Hg4SrZn3O8 (R-3m)

This crystal was built from HgZnO2 (R-3m) by replacing 25% of the Zn by Sr in an ordered pattern.

How was it computed?
The geometry is from HSE06 (420 eV cutoff) under symmetry constraints. Values from r2SCAN and the machine-learned potential MACE-MPA-0+D3(BJ) follow a separate relaxation.

Computing times, on virtual CPUs of a shared AMD EPYC server
Method | k-points | One run
HSE06 | 5×5×5 | 63 s on 6 CPUs
r2SCAN | 5×5×5 | 65 s on 1 CPU
r2SCAN+D3(BJ) | 5×5×5 | 41 s on 1 CPU
PBE0 | 3×3×3 | 44 s on 2 CPUs
MACE-MPA-0+D3(BJ) | n/a | under 1 s on 1 CPU
One run is the wall time to compute the 16-atom cell from scratch, at fixed geometry with those k-points, plus any analysis of its bands, orbitals and charges, which differs between methods. Semilocal runs correct the energies, forces and stresses of PBE0 for a coarse k-mesh, and a single run's time leaves them out.

Spin-orbit coupling is left out of the properties listed below, though the crystal holds Hg.

What does the calculation predict?
Property | Method and value
Band gap (eV) | HSE06 gives 2.53, r2SCAN gives 1.26
Formation energy (eV/atom) | HSE06 gives −0.986, r2SCAN gives −1.122, MACE-MPA-0+D3(BJ) gives −1.132
Volume per atom (Å³) | HSE06 gives 15.11, r2SCAN gives 14.89, MACE-MPA-0+D3(BJ) gives 15.18
Bulk modulus (GPa) | MACE-MPA-0+D3(BJ) gives 91

In HSE06 the gap is direct in this ordered cell. PBE0 typically makes a semiconductor's gap 0.5 eV too wide. The hybrid PBE0 in a DFT program disagrees on the band gap, giving 3.25 eV.

What is known of its stability?
At 0 K, PBEsol in a DFT program finds no imaginary vibration at the zone centre. Its HSE06 energy of mixing from HgZnO2 and HgSrO2 in the R-3m structure is +59 meV/atom.

Where are the atoms?
The crystal is trigonal (R-3m). Its primitive cell in POSCAR format:
Hg4SrZn3O8
1.0
3.3903 0 5.8722
6.7806 0 0
-3.3903 6.0715 -1.9574
O Sr Zn Hg
8 1 3 4
Direct
0.8754 0.928 0.6788
0.8754 0.3754 0.6788
0.3919 0.8919 0.6756
0.428 0.3754 0.6788
0.1246 0.072 0.3212
0.1246 0.6246 0.3212
0.6081 0.1081 0.3244
0.572 0.6246 0.3212
0 0.5 0.5
0 0 0.5
0.5 0.5 0.5
0.5 0 0.5
0 0 0
0 0.5 0
0.5 0 0
0.5 0.5 0